Relaxed structures: La4Y2O9

In La4Y2O9, one O atom in 18 (site 8 of 9) was replaced by N, F or S. All runs used one cell of 30 atoms, in which the atoms and the lattice relaxed.

La4Y2O9 (P1), relaxed in HSE06:
30
Lattice="-0.0266 -3.8568 6.0441 0.0273 -3.8577 -6.0446 9.9152 1.9277 -0.0447" pbc="T T T"
La 5.519 -1.929 -4.657
La 2.28 -3.858 -4.57
O 7.725 -1.93 -3.881
O 4.473 -3.858 -3.828
O 2.325 -3.857 -2.081
O 8.715 -3.858 -2.144
O 5.527 -1.929 -2.061
O 8.715 -0.001 -2.144
Y 4.511 -3.858 -1.599
Y 7.714 -1.93 -1.639
La 1.094 -5.786 -1.503
La 1.093 -1.929 -1.502
O 9.801 -1.93 -0.118
O 6.561 -3.857 -0.049
O 6.561 0 -0.049
O 3.357 -5.786 0.064
O 3.357 -1.928 0.064
La 8.751 -3.858 1.385
La 5.492 -1.929 1.387
La 8.751 -0.001 1.385
La 2.253 -3.857 1.475
O 1.081 -5.786 2.142
O 1.08 -1.929 2.142
O 4.446 -3.858 2.216
O 7.698 -1.929 2.163
O 2.298 -3.857 3.963
O 5.5 -1.929 3.983
Y 4.484 -3.858 4.445
Y 7.688 -1.93 4.405
O 9.774 -1.929 5.926

La4Y2O9 (started in P1), relaxed in PBEsol (doubtful: it relaxed to a cell whose proportions differ from the given one's by over 8%):
{"group": "Cm", "cell": {"a": 19.82, "b": 3.837, "c": 5.953, "beta": 90.28}, "sites": [["La", "2a", 0.0582, 0.5, 0.7657], ["La", "2a", 0.2223, 0, 0.7675], ["La", "2a", 0.3859, 0.5, 0.7574], ["La", "2a", 0.4457, 0, 0.2463], ["O", "2a", 0.0057, 0, 0.0113], ["O", "2a", 0.0608, 0.5, 0.3472], ["O", "2a", 0.1115, 0, 0.6361], ["O", "2a", 0.1684, 0.5, 0.0025], ["O", "2a", 0.2218, 0, 0.3359], ["O", "2a", 0.2756, 0.5, 0.631], ["O", "2a", 0.3301, 0, 0.9886], ["O", "2a", 0.3836, 0.5, 0.3421], ["O", "2a", 0.4449, 0, 0.6461], ["Y", "2a", 0.1117, 0, 0.2629], ["Y", "2a", 0.2736, 0.5, 0.2594]]}

La4Y2O9 (P1), relaxed in r2SCAN:
30
Lattice="-0.0187 -3.8648 6.0344 0.0193 -3.8655 -6.0348 9.9675 1.9318 -0.0314" pbc="T T T"
La 2.289 -3.865 -4.571
La 5.548 -1.933 -4.646
O 7.758 -1.933 -3.861
O 4.488 -3.866 -3.817
O 2.332 -3.865 -2.069
O 8.759 -3.866 -2.122
O 8.758 -0.001 -2.122
O 5.552 -1.933 -2.044
Y 4.525 -3.866 -1.583
Y 7.746 -1.934 -1.617
La 1.091 -5.798 -1.494
La 1.09 -1.933 -1.494
O 9.849 -1.933 -0.102
O 6.605 -3.865 -0.044
O 6.605 0 -0.044
O 3.387 -5.797 0.057
O 3.387 -1.932 0.057
La 8.801 -3.866 1.389
La 5.529 -1.933 1.388
La 8.801 0 1.389
La 2.27 -3.865 1.463
O 1.091 -5.798 2.132
O 1.091 -1.933 2.132
O 4.469 -3.865 2.218
O 7.739 -1.933 2.174
O 2.313 -3.865 3.965
O 5.533 -1.933 3.991
Y 7.727 -1.933 4.418
Y 4.506 -3.866 4.451
O 9.83 -1.933 5.933

N substituting for O (site 8 of 9) in La4Y2O9 (P1), 1 in 18, spin-polarized, relaxed in HSE06:
30
Lattice="-0.031 -3.8786 6.0394 0.0274 -3.8746 -6.0368 9.9256 1.943 -0.0492" pbc="T T T"
La 2.298 -3.929 -4.57
La 5.524 -1.94 -4.64
O 7.728 -1.943 -3.879
O 4.48 -3.88 -3.82
O 8.702 0.005 -2.205
O 2.329 -3.87 -2.073
O 8.734 -3.872 -2.121
O 5.525 -1.946 -2.02
Y 4.511 -3.889 -1.596
Y 7.744 -1.92 -1.643
La 1.104 -5.81 -1.457
La 1.048 -1.938 -1.49
O 9.754 -1.864 -0.184
O 6.561 0.008 -0.051
O 6.601 -3.882 -0.002
O 3.401 -5.791 0.059
O 3.332 -1.956 0.124
La 8.717 -3.878 1.342
La 5.515 -1.932 1.386
La 8.76 0.005 1.396
La 2.285 -3.826 1.481
N 1.015 -5.813 2.042
O 7.71 -1.927 2.148
O 4.472 -3.868 2.228
O 1.088 -1.939 2.169
O 2.312 -3.881 3.988
O 5.52 -1.925 3.976
Y 4.511 -3.858 4.445
Y 7.72 -1.947 4.393
O 9.726 -2.005 5.865

N substituting for O (site 8 of 9) in La4Y2O9 (P1), 1 in 18, spin-polarized, relaxed in PBEsol (doubtful: it relaxed to a cell whose proportions differ from the given one's by over 8%):
30
Lattice="-0.0179 -3.8493 5.9471 0.0138 -3.8442 -5.9438 9.926 1.9287 -0.0268" pbc="T T T"
La 5.528 -1.929 -4.557
La 2.275 -3.883 -4.519
O 4.455 -3.847 -3.76
O 7.716 -1.93 -3.796
O 8.742 -3.843 -2.076
O 8.69 0.007 -2.127
O 2.305 -3.838 -2.047
O 5.521 -1.937 -1.968
Y 4.468 -3.853 -1.551
Y 7.732 -1.915 -1.579
La 1.029 -1.923 -1.467
La 1.086 -5.767 -1.423
O 9.761 -1.861 -0.154
O 3.417 -5.741 0.045
O 6.656 -3.851 0.006
O 6.569 0.011 -0.022
O 3.362 -1.953 0.093
La 2.286 -3.814 1.447
La 8.745 -3.846 1.352
La 5.523 -1.912 1.376
La 8.773 0.003 1.386
N 1.008 -5.763 2.003
O 1.097 -1.927 2.123
O 7.706 -1.909 2.14
O 4.477 -3.84 2.198
O 2.316 -3.856 3.932
O 5.524 -1.902 3.939
Y 4.503 -3.83 4.401
Y 7.716 -1.921 4.365
O 9.752 -1.977 5.807

N substituting for O (site 8 of 9) in La4Y2O9 (P1), 1 in 18, spin-polarized, relaxed in r2SCAN:
30
Lattice="-0.0203 -3.8819 6.0296 0.0161 -3.8768 -6.0263 9.9835 1.9452 -0.031" pbc="T T T"
La 2.303 -3.925 -4.572
La 5.556 -1.942 -4.625
O 7.762 -1.944 -3.854
O 4.493 -3.881 -3.808
O 8.746 0.007 -2.172
O 2.332 -3.873 -2.063
O 8.783 -3.874 -2.1
O 5.553 -1.948 -2.001
Y 4.517 -3.886 -1.577
Y 7.776 -1.923 -1.615
La 1.043 -1.939 -1.483
La 1.097 -5.815 -1.449
O 9.81 -1.872 -0.16
O 6.66 -3.883 0.001
O 6.609 0.009 -0.041
O 3.43 -5.796 0.058
O 3.373 -1.964 0.105
La 8.78 -3.879 1.355
La 5.555 -1.932 1.391
La 8.819 0.005 1.406
La 2.304 -3.836 1.47
N 1.022 -5.814 2.035
O 4.501 -3.871 2.231
O 1.102 -1.942 2.155
O 7.751 -1.926 2.165
O 2.332 -3.886 3.991
O 5.555 -1.924 3.99
Y 7.76 -1.945 4.412
Y 4.535 -3.863 4.454
O 9.796 -1.998 5.88

F substituting for O (site 8 of 9) in La4Y2O9 (P1), 1 in 18, spin-polarized, relaxed in HSE06:
30
Lattice="0.1069 -3.7272 6.1657 -0.0623 -3.776 -6.1952 10.1494 1.8138 0.1467" pbc="T T T"
La 2.477 -3.824 -4.711
O 4.647 -3.837 -3.754
O 7.648 -1.943 -3.794
O 2.326 -3.686 -2.265
O 8.996 -0.091 -2.154
O 8.945 -3.789 -2.065
La 1.076 -5.612 -1.563
Y 4.42 -3.811 -1.593
Y 7.828 -1.924 -1.559
O 5.597 -1.927 -1.525
La 1.021 -1.909 -1.404
O 3.19 -5.451 0.046
O 0.039 -3.77 -0.008
O 7.042 -3.765 0.128
O 3.239 -2.004 0.096
O 7.223 -0.069 0.072
La 5.722 -5.713 1.132
La 5.738 -1.844 1.165
La 2.419 -3.706 1.53
La 8.921 -3.79 1.562
La 9.013 -0.023 1.679
F 1.132 -5.687 2.181
O 4.705 -3.779 2.23
O 1.172 -1.817 2.198
O 7.781 -1.922 2.416
O 2.412 -3.783 4.015
Y 4.568 -3.793 4.477
Y 7.984 -1.957 4.661
O 5.704 -1.915 4.706
O 10.116 -1.902 6.203

F substituting for O (site 8 of 9) in La4Y2O9 (P1), 1 in 18, spin-polarized, relaxed in PBEsol (doubtful: it relaxed to a cell whose proportions differ from the given one's by over 8%):
30
Lattice="0.0979 -3.7218 6.0872 -0.0743 -3.7461 -6.1013 10.1214 1.8332 0.144" pbc="T T T"
La 2.435 -3.788 -4.633
O 4.61 -3.78 -3.717
O 7.629 -1.898 -3.73
O 2.305 -3.671 -2.216
O 8.967 -0.055 -2.108
O 8.907 -3.747 -2.023
Y 4.407 -3.766 -1.56
La 1.057 -5.585 -1.53
O 5.584 -1.888 -1.51
Y 7.807 -1.879 -1.511
La 1.014 -1.885 -1.375
O 3.195 -5.489 0.035
O 7 -3.741 0.134
O 3.259 -1.953 0.076
O 10.132 -1.921 0.137
O 7.162 -0.041 0.088
La 5.696 -5.662 1.157
La 5.716 -1.839 1.18
La 8.899 -3.759 1.545
La 2.411 -3.692 1.494
La 8.984 -0.011 1.65
F 1.116 -5.643 2.166
O 4.669 -3.75 2.221
O 1.161 -1.823 2.155
O 7.753 -1.899 2.385
O 2.379 -3.775 3.937
Y 4.517 -3.761 4.45
O 5.683 -1.899 4.623
Y 7.945 -1.924 4.613
O 10.083 -1.874 6.14

F substituting for O (site 8 of 9) in La4Y2O9 (P1), 1 in 18, spin-polarized, relaxed in r2SCAN:
30
Lattice="0.0983 -3.7462 6.1614 -0.0652 -3.7813 -6.1823 10.1799 1.8352 0.1394" pbc="T T T"
La 2.47 -3.828 -4.709
O 7.673 -1.93 -3.787
O 4.648 -3.83 -3.748
O 2.323 -3.697 -2.26
O 8.965 -3.788 -2.057
O 9.023 -0.071 -2.15
La 1.072 -5.627 -1.553
Y 4.43 -3.806 -1.578
O 5.616 -1.917 -1.546
Y 7.85 -1.91 -1.549
La 1.023 -1.91 -1.4
O 3.206 -5.48 0.036
O 0.026 -3.782 -0.004
O 7.044 -3.775 0.121
O 3.268 -2.017 0.084
O 7.229 -0.051 0.065
La 5.727 -5.724 1.157
La 5.747 -1.847 1.183
La 2.419 -3.722 1.527
La 8.946 -3.797 1.554
La 9.038 -0.016 1.666
F 1.127 -5.7 2.186
O 4.708 -3.784 2.238
O 1.174 -1.827 2.187
O 7.799 -1.92 2.41
O 2.407 -3.801 4.014
Y 4.571 -3.796 4.489
O 5.715 -1.914 4.668
Y 7.99 -1.949 4.656
O 10.14 -1.896 6.21

S substituting for O (site 8 of 9) in La4Y2O9 (P1), 1 in 18, relaxed in HSE06:
30
Lattice="-0.0778 -4.0346 6.2229 -0.7958 -3.3372 -5.7766 11.5151 2.9689 0.4872" pbc="T T T"
La 6.417 -1.498 -3.769
O 4.015 -2.541 -3.682
O 8.564 -0.916 -2.949
O 1.712 -2.947 -1.967
La 0.124 -1.253 -1.49
O 6.137 -1.939 -1.351
Y 3.962 -2.812 -1.343
Y 7.353 -3.891 -1.185
La 0.878 -4.887 -0.935
O 9.447 -2.776 -0.879
Y 8.709 -0.463 -0.805
O 3.091 -4.586 -0.076
O 6.93 0.531 0.028
O 10.737 -0.138 0.078
O 0.193 -0.469 0.65
O 3.912 -2.008 0.797
O 7.225 -3.601 1.025
La 2.541 -0.24 1.416
La 6.037 -1.593 1.623
S 0.413 -5.005 1.915
La 9.268 -3.096 2.055
La 3.048 -3.917 2.203
O 8.474 -0.654 2.254
La 10.784 0.612 2.398
O 1.581 -2.097 2.587
O 5.156 -3.573 2.955
O 6.069 -1.257 4.031
O 9.3 -2.541 4.458
O 2.842 -3.826 4.908
Y 5.064 -3.012 5.053

S substituting for O (site 8 of 9) in La4Y2O9 (P1), 1 in 18, relaxed in PBEsol:
30
Lattice="-0.0629 -3.9525 6.1712 -0.8058 -3.3121 -5.7583 11.4671 2.9279 0.5228" pbc="T T T"
O 3.987 -2.508 -3.688
La 6.399 -1.486 -3.739
O 8.525 -0.906 -2.905
O 1.689 -2.913 -1.985
La 0.132 -1.206 -1.497
Y 3.914 -2.756 -1.336
O 6.097 -1.869 -1.303
Y 7.304 -3.841 -1.164
La 0.85 -4.838 -0.951
O 9.436 -2.757 -0.835
Y 8.68 -0.454 -0.77
O 3.048 -4.542 -0.102
O 6.919 0.555 0.045
O 10.704 -0.132 0.109
O 0.2 -0.451 0.655
O 3.893 -2.004 0.801
O 7.198 -3.549 1.03
La 2.525 -0.241 1.401
La 6.005 -1.554 1.619
S 0.415 -4.931 1.877
La 9.242 -3.021 2.04
La 3.046 -3.897 2.185
O 8.441 -0.609 2.255
La 10.748 0.608 2.416
O 1.577 -2.081 2.566
O 5.147 -3.493 2.929
O 6.049 -1.208 4.022
O 9.285 -2.475 4.436
O 2.836 -3.832 4.862
Y 5.055 -2.979 5.028

S substituting for O (site 8 of 9) in La4Y2O9 (P1), 1 in 18, relaxed in r2SCAN:
30
Lattice="-0.073 -4.0122 6.2297 -0.8088 -3.3394 -5.7971 11.5621 2.9703 0.5087" pbc="T T T"
La 6.449 -1.493 -3.773
O 4.023 -2.529 -3.709
O 8.595 -0.905 -2.936
O 1.712 -2.941 -1.982
La 0.125 -1.228 -1.501
Y 3.955 -2.787 -1.344
O 6.149 -1.896 -1.32
Y 7.364 -3.878 -1.178
La 0.866 -4.881 -0.95
O 9.496 -2.776 -0.85
Y 8.745 -0.448 -0.788
O 3.086 -4.589 -0.092
O 6.972 0.565 0.031
O 10.782 -0.125 0.091
O 0.195 -0.464 0.657
O 3.926 -2.019 0.804
O 7.25 -3.589 1.031
La 2.549 -0.247 1.408
La 6.052 -1.575 1.625
S 0.412 -4.993 1.904
La 9.305 -3.063 2.053
La 3.068 -3.937 2.208
O 8.506 -0.619 2.263
La 10.83 0.621 2.422
O 1.589 -2.102 2.593
O 5.18 -3.544 2.959
O 6.096 -1.229 4.048
O 9.34 -2.506 4.473
O 2.861 -3.87 4.919
Y 5.094 -3.009 5.067
